BaNb3O8 (P21/m)

This crystal was built from BaV3O8 (P21/m) by replacing V by Nb.

Method
We optimised the atoms and lattice with plane-wave PBEsol in VASP, keeping the symmetry. For comparison we relaxed it with the machine-learned potential SevenNet-0.

Computing times, on virtual CPUs of a shared Intel Xeon server
Method | k-points | One run
PBEsol (VASP) | 5×6×4 | not given
SevenNet-0 | n/a | under 1 s on 1 CPU
PBEsol+DMFT (w2dynamics) | 6×4×4 | 14 min on 16 CPUs
One run is the wall time to compute the 24-atom cell from scratch, at fixed geometry with those k-points, plus any analysis of its bands, orbitals and charges, which differs between methods. DMFT's k-points and times are for primitive cells, which can have fewer atoms, and one run covers its bands and all the iterations of its loop.

A machine-learned potential finds that this structure, once disturbed, distorts and gains at least 36 meV per atom. The density of states is a broadened average over interpolated bands, and can be 20% or more from the value at the Fermi level itself. A review of the runs doubts the band gap from PBEsol (VASP), as a missing or small moment may come from starting with too little spin, or none.

Properties
Formation energy (eV/atom): PBEsol gives −2.769
Volume per atom (Å³): PBEsol gives 15.08, SevenNet-0 gives 15.91
Density of states within 0.4 eV of E_F (states/eV per atom): PBEsol gives 0.24

It has no band gap in PBEsol, and the states at the Fermi level are mainly Nb d. Dynamical mean-field theory (PBEsol+DMFT in w2dynamics; U = 3.1 eV and J = 0.48 eV on Nb d; a static U of 8 eV on O p) describes the paramagnet at 600 K. Such results depend on U and J, and some true Mott insulators stay metals. The paramagnet is a bad metal, in which d electrons of Nb scatter too strongly to form quasiparticles, so it has no mass enhancement. It has no large unscreened d moment.

Stability
At 0 K, SevenNet-0 finds it unstable, with imaginary vibration at the zone centre (down to 58i cm⁻¹).

Structure
data_BaNb3O8
_symmetry_space_group_name_H-M 'P21/m'
_symmetry_Int_Tables_number 11
_cell_length_a 8.104
_cell_length_b 5.856
_cell_length_c 8.149
_cell_angle_alpha 90
_cell_angle_beta 110.63
_cell_angle_gamma 90
loop_
_atom_site_label
_atom_site_fract_x
_atom_site_fract_y
_atom_site_fract_z
O1 0.1417 0.75 0.0819
O2 0.5576 0.75 0.0279
O3 0.2071 0.25 0.1983
O4 0.1235 0.25 0.478
O5 0.1357 0.0077 0.7719
O6 0.5639 0.0055 0.3251
Nb1 0.9553 0.25 0.1526
Nb2 0.4366 0.25 0.192
Nb3 0.2766 0.25 0.7073
Ba1 0.1785 0.75 0.4111